Relaxed structures: Mg2Sc3Ni2

The outermost plane of Mg on both faces of a (110) film of Mg2Sc3Ni2 was replaced by Li, Cd or In. The film has 21 atoms in its cell. They relaxed, at the in-plane lattice that an earlier step gave it.

A (110) film of Mg2Sc3Ni2, about 11 Å thick (on the ordered crystal's own axes), spin-polarized, relaxed in PBEsol:
21
Lattice="3.3731 0 0 0 10.9331 0 0 0 23.1471" pbc="T T F"
Mg 1.687 9.28 6.483
Ni 1.687 6.657 6.862
Sc 0 4.621 7.35
Sc 0 0.649 8.087
Sc 0 7.631 8.582
Ni 1.687 5.484 8.937
Mg 1.687 2.862 9.46
Mg 1.687 9.907 10.096
Ni 1.687 7.231 10.537
Sc 0 5.075 10.919
Sc 0 1.204 11.574
Sc 0 8.267 12.228
Ni 1.687 6.111 12.61
Mg 1.687 3.435 13.051
Mg 1.687 10.48 13.687
Ni 1.687 7.858 14.21
Sc 0 5.711 14.565
Sc 0 1.76 15.06
Sc 0 8.721 15.797
Ni 1.687 6.685 16.285
Mg 1.687 4.062 16.664

A (110) film of Mg2Sc3Ni2, about 11 Å thick (on the ordered crystal's own axes), spin-polarized, relaxed in r2SCAN (doubtful):
21
Lattice="3.3731 0 0 0 10.9331 0 0 0 23.1471" pbc="T T F"
Mg 1.687 9.236 6.373
Ni 1.687 6.619 6.814
Sc 0 4.582 7.324
Sc 0 0.612 7.964
Sc 0 7.636 8.539
Ni 1.687 5.476 8.918
Mg 1.687 2.822 9.421
Mg 1.687 9.919 10.059
Ni 1.687 7.222 10.526
Sc 0 5.048 10.925
Sc 0 1.204 11.574
Sc 0 8.294 12.222
Ni 1.687 6.12 12.621
Mg 1.687 3.423 13.088
Mg 1.687 10.52 13.726
Ni 1.687 7.866 14.229
Sc 0 5.706 14.609
Sc 0 1.797 15.183
Sc 0 8.759 15.823
Ni 1.687 6.723 16.333
Mg 1.687 4.106 16.774

A (110) film of Mg2Sc3Ni2, about 11 Å thick (on the ordered crystal's own axes), with Li for the outermost Mg, spin-polarized, relaxed in PBEsol:
21
Lattice="3.3731 0 0 0 10.9331 0 0 0 23.1814" pbc="T T F"
Li 1.687 9.138 6.358
Ni 1.687 6.577 6.876
Sc 0 4.588 7.366
Sc 0 0.648 8.201
Sc 0 7.644 8.573
Ni 1.687 5.486 8.958
Mg 1.687 2.871 9.497
Mg 1.687 9.893 10.148
Ni 1.687 7.23 10.548
Sc 0 5.088 10.937
Sc 0 1.204 11.591
Sc 0 8.254 12.245
Ni 1.687 6.112 12.634
Mg 1.687 3.449 13.034
Mg 1.687 10.47 13.685
Ni 1.687 7.856 14.223
Sc 0 5.698 14.608
Sc 0 1.761 14.98
Sc 0 8.754 15.816
Ni 1.687 6.765 16.305
Li 1.687 4.203 16.823

A (110) film of Mg2Sc3Ni2, about 11 Å thick (on the ordered crystal's own axes), with Li for the outermost Mg, spin-polarized, relaxed in r2SCAN (doubtful):
21
Lattice="3.3731 0 0 0 10.9331 0 0 0 23.1814" pbc="T T F"
Li 1.687 9.098 6.207
Ni 1.687 6.546 6.837
Sc 0 4.547 7.34
Sc 0 0.603 8.075
Sc 0 7.654 8.526
Ni 1.687 5.476 8.938
Mg 1.687 2.822 9.463
Mg 1.687 9.907 10.117
Ni 1.687 7.219 10.535
Sc 0 5.059 10.939
Sc 0 1.204 11.591
Sc 0 8.282 12.243
Ni 1.687 6.123 12.647
Mg 1.687 3.435 13.064
Mg 1.687 10.52 13.718
Ni 1.687 7.866 14.243
Sc 0 5.688 14.655
Sc 0 1.806 15.106
Sc 0 8.795 15.841
Ni 1.687 6.796 16.344
Li 1.687 4.243 16.975

A (110) film of Mg2Sc3Ni2, about 11 Å thick (on the ordered crystal's own axes), with Cd for the outermost Mg, spin-polarized, relaxed in PBEsol:
21
Lattice="3.3731 0 0 0 10.9331 0 0 0 23.1814" pbc="T T F"
Cd 1.687 9.336 6.773
Ni 1.687 6.669 6.871
Sc 0 4.627 7.35
Sc 0 0.648 8.041
Sc 0 7.606 8.617
Ni 1.687 5.474 8.947
Mg 1.687 2.851 9.459
Mg 1.687 9.92 10.117
Ni 1.687 7.227 10.557
Sc 0 5.064 10.935
Sc 0 1.204 11.591
Sc 0 8.278 12.247
Ni 1.687 6.115 12.624
Mg 1.687 3.422 13.064
Mg 1.687 10.491 13.723
Ni 1.687 7.868 14.234
Sc 0 5.736 14.564
Sc 0 1.761 15.141
Sc 0 8.715 15.832
Ni 1.687 6.672 16.31
Cd 1.687 4.005 16.408

A (110) film of Mg2Sc3Ni2, about 11 Å thick (on the ordered crystal's own axes), with Cd for the outermost Mg, spin-polarized, relaxed in r2SCAN (doubtful):
21
Lattice="3.3731 0 0 0 10.9331 0 0 0 23.1814" pbc="T T F"
Cd 1.687 9.283 6.656
Ni 1.687 6.612 6.817
Sc 0 4.568 7.33
Sc 0 0.629 7.918
Sc 0 7.595 8.577
Ni 1.687 5.46 8.929
Mg 1.687 2.809 9.427
Mg 1.687 9.931 10.07
Ni 1.687 7.22 10.548
Sc 0 5.033 10.94
Sc 0 1.204 11.591
Sc 0 8.308 12.241
Ni 1.687 6.121 12.634
Mg 1.687 3.411 13.111
Mg 1.687 10.533 13.754
Ni 1.687 7.882 14.252
Sc 0 5.747 14.605
Sc 0 1.779 15.263
Sc 0 8.774 15.851
Ni 1.687 6.73 16.364
Cd 1.687 4.058 16.525

A (110) film of Mg2Sc3Ni2, about 11 Å thick (on the ordered crystal's own axes), with In for the outermost Mg, spin-polarized, relaxed in PBEsol:
21
Lattice="3.3731 0 0 0 10.9331 0 0 0 23.1814" pbc="T T F"
In 1.687 9.392 6.782
Ni 1.687 6.711 6.918
Sc 0 4.633 7.359
Sc 0 0.693 7.909
Sc 0 7.595 8.634
Ni 1.687 5.467 8.979
Mg 1.687 2.838 9.444
Mg 1.687 9.951 10.04
Ni 1.687 7.232 10.565
Sc 0 5.03 10.961
Sc 0 1.204 11.591
Sc 0 8.312 12.22
Ni 1.687 6.11 12.616
Mg 1.687 3.391 13.142
Mg 1.687 10.504 13.737
Ni 1.687 7.875 14.202
Sc 0 5.747 14.547
Sc 0 1.715 15.273
Sc 0 8.709 15.822
Ni 1.687 6.631 16.264
In 1.687 3.95 16.4

A (110) film of Mg2Sc3Ni2, about 11 Å thick (on the ordered crystal's own axes), with In for the outermost Mg, spin-polarized, relaxed in r2SCAN (doubtful):
21
Lattice="3.3731 0 0 0 10.9331 0 0 0 23.1814" pbc="T T F"
In 1.687 9.352 6.707
Ni 1.687 6.658 6.866
Sc 0 4.575 7.325
Sc 0 0.71 7.755
Sc 0 7.566 8.591
Ni 1.687 5.44 8.964
Mg 1.687 2.789 9.413
Mg 1.687 9.972 9.961
Ni 1.687 7.215 10.554
Sc 0 4.992 10.978
Sc 0 1.204 11.591
Sc 0 8.35 12.203
Ni 1.687 6.126 12.628
Mg 1.687 3.369 13.221
Mg 1.687 10.552 13.768
Ni 1.687 7.902 14.217
Sc 0 5.776 14.59
Sc 0 1.699 15.427
Sc 0 8.767 15.856
Ni 1.687 6.684 16.316
In 1.687 3.989 16.475
